Relaxed structures: Ga8N3P3Sb2

One point defect at a time was put into Ga8N3P3Sb2: Ga-on-Sb antisite (site 1 of 2); Li interstitial. The perfect cell has 32 atoms. Its lattice was held, and the atoms relaxed.

Ga8N3P3Sb2 (Pm), relaxed in r2SCAN:
{"group": "Pm", "cell": {"a": 6.826, "b": 3.81, "c": 12.39, "beta": 104.72}, "sites": [["Ga", "1a", 0.0477, 0, 0.5407], ["Ga", "1a", 0.4361, 0, 0.2754], ["Ga", "1a", 0.5078, 0, 0.7397], ["Ga", "1a", 0.9863, 0, 0.9726], ["Ga", "1b", 0.1078, 0.5, 0.7435], ["Ga", "1b", 0.3341, 0.5, 0.5297], ["Ga", "1b", 0.5097, 0.5, 0.9602], ["Ga", "1b", 0.9498, 0.5, 0.2344], ["N", "1a", 0.3723, 0, 0.5824], ["N", "1b", 0.0773, 0.5, 0.5831], ["N", "1b", 0.4183, 0.5, 0.7978], ["P", "1a", 0.9087, 0, 0.7781], ["P", "1b", 0.2945, 0.5, 0.3312], ["P", "1b", 0.8581, 0.5, 0.039], ["Sb", "1a", 0.3684, 0, 0.0573], ["Sb", "1a", 0.823, 0, 0.335]]}

A neutral Ga-on-Sb antisite (site 1 of 2) in Ga8N3P3Sb2 (Pm), 32-atom cell, relaxed in r2SCAN:
32
Lattice="0 -7.6205 0 6.8147 3.8102 -0.3893 -2.9883 0 12.174" pbc="T T T"
P 1.107 -5.714 0.419
P 1.107 -1.907 0.419
Sb 4.475 0 0.43
Ga 4.598 -3.81 0.461
Ga 1.23 -5.684 2.755
Ga 4.939 -3.81 2.838
Ga 1.23 -1.937 2.755
Ga 4.929 0 3.032
Sb 2.575 -3.81 3.893
Sb 2.505 0 3.883
P -0.742 -5.734 4.026
P -0.742 -1.886 4.026
Ga -0.249 -5.716 6.367
Ga 1.751 -3.81 6.379
Ga -0.249 -1.904 6.367
Ga 1.745 0 6.395
N 1.706 -1.906 6.904
N 1.706 1.906 6.904
N -0.318 -3.81 7.002
N -0.305 0 7.018
Ga 2.108 -1.913 8.802
Ga 2.108 1.913 8.802
Ga -0.654 -3.81 8.893
Ga -0.659 0 8.913
P 3.61 -3.81 9.152
P 3.586 0 9.159
N 0.188 -5.696 9.564
N 0.188 -1.924 9.564
Ga 0.206 -5.549 11.506
Ga 3.742 -3.81 11.493
Ga 0.206 -2.072 11.506
Ga 3.796 0 11.491

A neutral Ga-on-Sb antisite (site 1 of 2) in Ga8N3P3Sb2 (Pm), 32-atom cell, relaxed in PBEsol:
32
Lattice="0 -7.5815 0 6.8042 3.7907 -0.3832 -2.9728 0 12.1723" pbc="T T T"
P 1.093 -5.686 0.411
P 1.093 -1.895 0.411
Sb 4.448 0 0.446
Ga 4.582 -3.791 0.475
Ga 1.226 -5.647 2.736
Ga 1.226 -1.934 2.736
Ga 4.946 -3.791 2.842
Ga 4.929 0 3.037
Sb 2.584 -3.791 3.895
Sb 2.501 0 3.878
P -0.724 -5.705 4.029
P -0.724 -1.876 4.029
Ga -0.238 -5.688 6.368
Ga 1.766 -3.791 6.387
Ga -0.238 -1.893 6.368
Ga 1.765 0 6.399
N 1.72 -1.896 6.912
N 1.72 1.896 6.912
N -0.304 -3.791 7.006
N -0.294 0 7.022
Ga 2.108 -1.902 8.818
Ga 2.108 1.902 8.818
Ga -0.64 -3.791 8.902
Ga -0.637 0 8.924
P 3.613 -3.791 9.148
P 3.59 0 9.158
N 0.192 -5.671 9.566
N 0.192 -1.91 9.566
Ga 0.207 -5.512 11.506
Ga 3.729 -3.791 11.484
Ga 0.207 -2.07 11.506
Ga 3.778 0 11.488

A neutral Li interstitial in Ga8N3P3Sb2 (Pm), 32-atom cell, relaxed in r2SCAN:
33
Lattice="0 -7.6205 0 6.8147 3.8102 -0.3893 -2.9883 0 12.174" pbc="T T T"
P 1.078 -5.681 0.437
P 1.075 -1.839 0.439
Sb 4.55 0.049 0.414
Sb 4.411 -3.761 0.453
Ga 1.263 -5.695 2.794
Ga 1.26 -1.828 2.797
Ga 4.858 -3.765 3.023
Ga 5.024 0.048 2.991
Sb 2.636 0.049 3.84
P -0.721 -5.717 4.044
Sb 2.453 -3.761 3.972
P -0.721 -1.81 4.049
Ga -0.281 -5.855 6.407
Ga -0.291 -1.677 6.415
Ga 2.33 0.047 6.43
Ga 1.484 -3.776 6.453
Li 4.049 -3.57 6.708
N 1.623 -1.733 6.929
N 1.616 1.82 6.928
N -0.376 -3.762 7.009
N -0.897 0.048 7.121
Ga -0.738 -3.767 8.918
Ga 1.953 -1.812 8.86
Ga 1.959 1.909 8.855
Ga -0.699 0.045 9.022
P 3.53 0.047 9.082
P 3.337 -3.76 9.197
N 0.085 -5.741 9.609
N 0.082 -1.783 9.61
Ga 3.828 0.05 11.434
Ga 3.723 -3.759 11.525
Ga 0.158 -5.702 11.559
Ga 0.155 -1.82 11.562

A neutral Li interstitial in Ga8N3P3Sb2 (Pm), 32-atom cell, relaxed in PBEsol:
33
Lattice="0 -7.5815 0 6.8042 3.7907 -0.3832 -2.9728 0 12.1723" pbc="T T T"
P 1.07 -5.656 0.43
P 1.062 -1.829 0.434
Sb 4.547 0.042 0.428
Sb 4.393 -3.746 0.484
Ga 1.275 -5.691 2.774
Ga 1.266 -1.812 2.778
Ga 5.042 0.04 3.007
Ga 4.847 -3.756 3.053
Sb 2.656 0.038 3.859
P -0.69 -5.705 4.042
Sb 2.437 -3.749 3.971
P -0.692 -1.801 4.053
Ga -0.256 -5.848 6.402
Ga -0.28 -1.672 6.422
Ga 1.498 -3.781 6.459
Ga 2.409 0.039 6.467
Li 4.026 -3.275 6.721
N 1.651 -1.745 6.932
N 1.631 1.802 6.932
N -0.372 -3.75 7.002
N -0.932 0.042 7.114
Ga -0.72 -3.76 8.916
Ga 1.947 -1.813 8.873
Ga 1.959 1.893 8.862
Ga -0.733 0.033 9.02
P 3.533 0.036 9.062
P 3.348 -3.748 9.204
N 0.081 -5.706 9.603
N 0.072 -1.797 9.605
Ga 3.827 0.047 11.414
Ga 0.153 -5.68 11.547
Ga 3.707 -3.739 11.527
Ga 0.145 -1.814 11.552
